Relaxed structures: Nb4V2CN5

In Nb4V2CN5, one N atom in 20 (site 4 of 5) was replaced by P, S or As. All runs used one cell of 48 atoms, in which the atoms and the lattice relaxed.

Nb4V2CN5 (P3m1), relaxed in PBEsol:
{"group": "P3m1", "cell": {"a": 2.918, "c": 16.041}, "sites": [["C", "1a", 0, 0, 0.0028], ["N", "1a", 0, 0, 0.1766], ["N", "1a", 0, 0, 0.3306], ["N", "1a", 0, 0, 0.5029], ["N", "1a", 0, 0, 0.6581], ["N", "1a", 0, 0, 0.8292], ["Nb", "1b", "1/3", "2/3", 0.9187], ["Nb", "1c", "2/3", "1/3", 0.087], ["Nb", "1c", "2/3", "1/3", 0.4168], ["Nb", "1c", "2/3", "1/3", 0.7445], ["V", "1b", "1/3", "2/3", 0.2525], ["V", "1b", "1/3", "2/3", 0.5803]]}

Nb4V2CN5 (P3m1), relaxed in HSE06:
{"group": "P3m1", "cell": {"a": 2.911, "c": 16.117}, "sites": [["C", "1a", 0, 0, 0.0028], ["N", "1a", 0, 0, 0.1758], ["N", "1a", 0, 0, 0.3301], ["N", "1a", 0, 0, 0.5031], ["N", "1a", 0, 0, 0.6586], ["N", "1a", 0, 0, 0.8299], ["Nb", "1b", "1/3", "2/3", 0.0863], ["Nb", "1b", "1/3", "2/3", 0.4165], ["Nb", "1b", "1/3", "2/3", 0.7452], ["Nb", "1c", "2/3", "1/3", 0.9192], ["V", "1c", "2/3", "1/3", 0.2518], ["V", "1c", "2/3", "1/3", 0.5808]]}

P substituting for N (site 4 of 5) in Nb4V2CN5 (P3m1), 1 in 20, relaxed in r2SCAN:
{"group": "P3m1", "cell": {"a": 5.911, "c": 16.317}, "sites": [["C", "1a", 0, 0, 0.0006], ["C", "3d", 0.0033, 0.5016, 0.0009], ["N", "1a", 0, 0, 0.1724], ["N", "1a", 0, 0, 0.3414], ["N", "1a", 0, 0, 0.4957], ["N", "1a", 0, 0, 0.663], ["N", "3d", 0.0017, 0.5008, 0.8242], ["N", "3d", 0.5, 0, 0.1723], ["N", "3d", 0.5001, 0.0001, 0.3414], ["N", "3d", 0.5001, 0.0002, 0.4959], ["N", "3d", 0.5018, 0.0035, 0.6666], ["Nb", "1b", "1/3", "2/3", 0.256], ["Nb", "1b", "1/3", "2/3", 0.581], ["Nb", "1b", "1/3", "2/3", 0.9146], ["Nb", "1c", "2/3", "1/3", 0.0838], ["Nb", "3d", 0.1664, 0.3328, 0.0834], ["Nb", "3d", 0.3327, 0.1663, 0.5812], ["Nb", "3d", 0.3333, 0.1666, 0.2561], ["Nb", "3d", 0.3427, 0.1713, 0.919], ["P", "1a", 0, 0, 0.8182], ["V", "1c", "2/3", "1/3", 0.4186], ["V", "1c", "2/3", "1/3", 0.7477], ["V", "3d", 0.1667, 0.3334, 0.4188], ["V", "3d", 0.1804, 0.3608, 0.7427]]}

P substituting for N (site 4 of 5) in Nb4V2CN5 (P3m1), 1 in 20, relaxed in PBEsol:
{"group": "P3m1", "cell": {"a": 5.883, "c": 16.137}, "sites": [["C", "1a", 0, 0, 0.0004], ["C", "3d", 0.0036, 0.5018, 0.001], ["N", "1a", 0, 0, 0.1728], ["N", "1a", 0, 0, 0.3416], ["N", "1a", 0, 0, 0.4957], ["N", "1a", 0, 0, 0.6637], ["N", "3d", 0.0012, 0.5006, 0.8239], ["N", "3d", 0.5, 0.0001, 0.1726], ["N", "3d", 0.5001, 0.0001, 0.4958], ["N", "3d", 0.5001, 0.0001, 0.3416], ["N", "3d", 0.5023, 0.0046, 0.6662], ["Nb", "1b", "1/3", "2/3", 0.2564], ["Nb", "1b", "1/3", "2/3", 0.5809], ["Nb", "1b", "1/3", "2/3", 0.9141], ["Nb", "1c", "2/3", "1/3", 0.0843], ["Nb", "3d", 0.1663, 0.3327, 0.0839], ["Nb", "3d", 0.3329, 0.1665, 0.5809], ["Nb", "3d", 0.3333, 0.1666, 0.2565], ["Nb", "3d", 0.3431, 0.1716, 0.9187], ["P", "1a", 0, 0, 0.818], ["V", "1c", "2/3", "1/3", 0.4189], ["V", "1c", "2/3", "1/3", 0.7473], ["V", "3d", 0.1668, 0.3336, 0.419], ["V", "3d", 0.1803, 0.3606, 0.7419]]}

P substituting for N (site 4 of 5) in Nb4V2CN5 (P3m1), 1 in 20, relaxed in HSE06:
{"group": "P3m1", "cell": {"a": 5.867, "c": 16.222}, "sites": [["C", "1a", 0, 0, 0.0006], ["C", "3d", 0.0032, 0.5016, 0.001], ["N", "1a", 0, 0, 0.1721], ["N", "1a", 0, 0, 0.3412], ["N", "1a", 0, 0, 0.4954], ["N", "1a", 0, 0, 0.6634], ["N", "3d", 0.0029, 0.5014, 0.8246], ["N", "3d", 0.5, 0, 0.172], ["N", "3d", 0.5, 0.0001, 0.3412], ["N", "3d", 0.5001, 0.0003, 0.4956], ["N", "3d", 0.5016, 0.0032, 0.6669], ["Nb", "1b", "1/3", "2/3", 0.2557], ["Nb", "1b", "1/3", "2/3", 0.5811], ["Nb", "1b", "1/3", "2/3", 0.9148], ["Nb", "1c", "2/3", "1/3", 0.0838], ["Nb", "3d", 0.1663, 0.3326, 0.0834], ["Nb", "3d", 0.3326, 0.1663, 0.5812], ["Nb", "3d", 0.3333, 0.1666, 0.2558], ["Nb", "3d", 0.3427, 0.1714, 0.9193], ["P", "1a", 0, 0, 0.8182], ["V", "1c", "2/3", "1/3", 0.4183], ["V", "1c", "2/3", "1/3", 0.7478], ["V", "3d", 0.1667, 0.3334, 0.4186], ["V", "3d", 0.18, 0.36, 0.743]]}

S substituting for N (site 4 of 5) in Nb4V2CN5 (P3m1), 1 in 20, relaxed in r2SCAN:
{"group": "P3m1", "cell": {"a": 5.901, "c": 16.354}, "sites": [["C", "1a", 0, 0, 0.0007], ["C", "3d", 0.0032, 0.5016, 0.0011], ["N", "1a", 0, 0, 0.1724], ["N", "1a", 0, 0, 0.3413], ["N", "1a", 0, 0, 0.4953], ["N", "1a", 0, 0, 0.6629], ["N", "3d", 0.0012, 0.5006, 0.8242], ["N", "3d", 0.5, 0, 0.3413], ["N", "3d", 0.5, 0.0001, 0.1724], ["N", "3d", 0.5001, 0.0002, 0.4956], ["N", "3d", 0.5014, 0.0027, 0.6665], ["Nb", "1b", "1/3", "2/3", 0.256], ["Nb", "1b", "1/3", "2/3", 0.5805], ["Nb", "1b", "1/3", "2/3", 0.9143], ["Nb", "1c", "2/3", "1/3", 0.0843], ["Nb", "3d", 0.1664, 0.3328, 0.0838], ["Nb", "3d", 0.3326, 0.1663, 0.5807], ["Nb", "3d", 0.3333, 0.1667, 0.2561], ["Nb", "3d", 0.3437, 0.1718, 0.92], ["S", "1a", 0, 0, 0.8196], ["V", "1c", "2/3", "1/3", 0.4184], ["V", "1c", "2/3", "1/3", 0.7479], ["V", "3d", 0.1667, 0.3334, 0.4186], ["V", "3d", 0.1798, 0.3595, 0.7419]]}

S substituting for N (site 4 of 5) in Nb4V2CN5 (P3m1), 1 in 20, relaxed in PBEsol:
{"group": "P3m1", "cell": {"a": 5.873, "c": 16.167}, "sites": [["C", "1a", 0, 0, 0.0004], ["C", "3d", 0.0036, 0.5018, 0.0011], ["N", "1a", 0, 0, 0.1727], ["N", "1a", 0, 0, 0.3415], ["N", "1a", 0, 0, 0.4954], ["N", "1a", 0, 0, 0.6634], ["N", "3d", 0.001, 0.5005, 0.824], ["N", "3d", 0.5, 0, 0.3415], ["N", "3d", 0.5, 0.0001, 0.4956], ["N", "3d", 0.5001, 0.0002, 0.1726], ["N", "3d", 0.5019, 0.0038, 0.6662], ["Nb", "1b", "1/3", "2/3", 0.2563], ["Nb", "1b", "1/3", "2/3", 0.5806], ["Nb", "1b", "1/3", "2/3", 0.9139], ["Nb", "1c", "2/3", "1/3", 0.0846], ["Nb", "3d", 0.1663, 0.3327, 0.0842], ["Nb", "3d", 0.3329, 0.1664, 0.5806], ["Nb", "3d", 0.3333, 0.1666, 0.2565], ["Nb", "3d", 0.3437, 0.1718, 0.9195], ["S", "1a", 0, 0, 0.8195], ["V", "1c", "2/3", "1/3", 0.4186], ["V", "1c", "2/3", "1/3", 0.7473], ["V", "3d", 0.1667, 0.3334, 0.4188], ["V", "3d", 0.1792, 0.3584, 0.7414]]}

S substituting for N (site 4 of 5) in Nb4V2CN5 (P3m1), 1 in 20, relaxed in HSE06:
{"group": "P3m1", "cell": {"a": 5.857, "c": 16.26}, "sites": [["C", "1a", 0, 0, 0.0008], ["C", "3d", 0.0032, 0.5016, 0.0012], ["N", "1a", 0, 0, 0.1721], ["N", "1a", 0, 0, 0.3411], ["N", "1a", 0, 0, 0.495], ["N", "1a", 0, 0, 0.6634], ["N", "3d", 0.0019, 0.5009, 0.8245], ["N", "3d", 0.5, 0, 0.3411], ["N", "3d", 0.5, 0, 0.1721], ["N", "3d", 0.5001, 0.0002, 0.4953], ["N", "3d", 0.5011, 0.0022, 0.6669], ["Nb", "1b", "1/3", "2/3", 0.2556], ["Nb", "1b", "1/3", "2/3", 0.5807], ["Nb", "1b", "1/3", "2/3", 0.9146], ["Nb", "1c", "2/3", "1/3", 0.0843], ["Nb", "3d", 0.1664, 0.3328, 0.0839], ["Nb", "3d", 0.3325, 0.1662, 0.5809], ["Nb", "3d", 0.3334, 0.1667, 0.2557], ["Nb", "3d", 0.3437, 0.1719, 0.9202], ["S", "1a", 0, 0, 0.8198], ["V", "1c", "2/3", "1/3", 0.4181], ["V", "1c", "2/3", "1/3", 0.7483], ["V", "3d", 0.1667, 0.3333, 0.4183], ["V", "3d", 0.1794, 0.3587, 0.7421]]}

As substituting for N (site 4 of 5) in Nb4V2CN5 (P3m1), 1 in 20, relaxed in r2SCAN:
{"group": "P3m1", "cell": {"a": 5.922, "c": 16.367}, "sites": [["As", "1a", 0, 0, 0.8177], ["C", "1a", 0, 0, 0.0018], ["C", "3d", 0.004, 0.502, 0.0022], ["N", "1a", 0, 0, 0.173], ["N", "1a", 0, 0, 0.3413], ["N", "1a", 0, 0, 0.495], ["N", "1a", 0, 0, 0.6608], ["N", "3d", 0.0013, 0.5006, 0.8243], ["N", "3d", 0.5, 0, 0.1729], ["N", "3d", 0.5001, 0.0001, 0.3413], ["N", "3d", 0.5002, 0.0004, 0.4954], ["N", "3d", 0.5024, 0.0047, 0.6653], ["Nb", "1b", "1/3", "2/3", 0.2564], ["Nb", "1b", "1/3", "2/3", 0.5801], ["Nb", "1b", "1/3", "2/3", 0.9145], ["Nb", "1c", "2/3", "1/3", 0.0851], ["Nb", "3d", 0.1664, 0.3328, 0.0844], ["Nb", "3d", 0.3327, 0.1663, 0.5802], ["Nb", "3d", 0.3333, 0.1666, 0.2565], ["Nb", "3d", 0.3456, 0.1728, 0.9214], ["V", "1c", "2/3", "1/3", 0.4183], ["V", "1c", "2/3", "1/3", 0.7483], ["V", "3d", 0.1668, 0.3335, 0.4185], ["V", "3d", 0.1845, 0.369, 0.74]]}

As substituting for N (site 4 of 5) in Nb4V2CN5 (P3m1), 1 in 20, relaxed in PBEsol:
{"group": "P3m1", "cell": {"a": 5.894, "c": 16.187}, "sites": [["As", "1a", 0, 0, 0.8174], ["C", "1a", 0, 0, 0.0016], ["C", "3d", 0.0045, 0.5023, 0.0024], ["N", "1a", 0, 0, 0.1735], ["N", "1a", 0, 0, 0.3416], ["N", "1a", 0, 0, 0.495], ["N", "1a", 0, 0, 0.6615], ["N", "3d", 0.0008, 0.5004, 0.8241], ["N", "3d", 0.5, 0.0001, 0.1734], ["N", "3d", 0.5001, 0.0001, 0.3415], ["N", "3d", 0.5002, 0.0003, 0.4953], ["N", "3d", 0.5031, 0.0062, 0.6648], ["Nb", "1b", "1/3", "2/3", 0.2567], ["Nb", "1b", "1/3", "2/3", 0.5799], ["Nb", "1b", "1/3", "2/3", 0.9139], ["Nb", "1c", "2/3", "1/3", 0.0856], ["Nb", "3d", 0.1663, 0.3327, 0.085], ["Nb", "3d", 0.333, 0.1665, 0.5799], ["Nb", "3d", 0.3333, 0.1666, 0.2569], ["Nb", "3d", 0.3459, 0.1729, 0.9213], ["V", "1c", "2/3", "1/3", 0.4186], ["V", "1c", "2/3", "1/3", 0.7479], ["V", "3d", 0.1668, 0.3336, 0.4187], ["V", "3d", 0.1843, 0.3687, 0.739]]}

As substituting for N (site 4 of 5) in Nb4V2CN5 (P3m1), 1 in 20, relaxed in HSE06:
{"group": "P3m1", "cell": {"a": 5.879, "c": 16.273}, "sites": [["As", "1a", 0, 0, 0.8182], ["C", "1a", 0, 0, 0.002], ["C", "3d", 0.0041, 0.502, 0.0023], ["N", "1a", 0, 0, 0.1728], ["N", "1a", 0, 0, 0.3411], ["N", "1a", 0, 0, 0.4948], ["N", "1a", 0, 0, 0.6612], ["N", "3d", 0.003, 0.5015, 0.8246], ["N", "3d", 0.5, 0, 0.1727], ["N", "3d", 0.5, 0.0001, 0.3411], ["N", "3d", 0.5002, 0.0005, 0.4951], ["N", "3d", 0.502, 0.0041, 0.6656], ["Nb", "1b", "1/3", "2/3", 0.256], ["Nb", "1b", "1/3", "2/3", 0.5801], ["Nb", "1b", "1/3", "2/3", 0.9147], ["Nb", "1c", "2/3", "1/3", 0.0851], ["Nb", "3d", 0.1664, 0.3327, 0.0845], ["Nb", "3d", 0.3326, 0.1663, 0.5803], ["Nb", "3d", 0.3333, 0.1666, 0.2561], ["Nb", "3d", 0.3457, 0.1728, 0.9218], ["V", "1c", "2/3", "1/3", 0.4181], ["V", "1c", "2/3", "1/3", 0.7483], ["V", "3d", 0.1667, 0.3334, 0.4182], ["V", "3d", 0.1833, 0.3667, 0.7402]]}
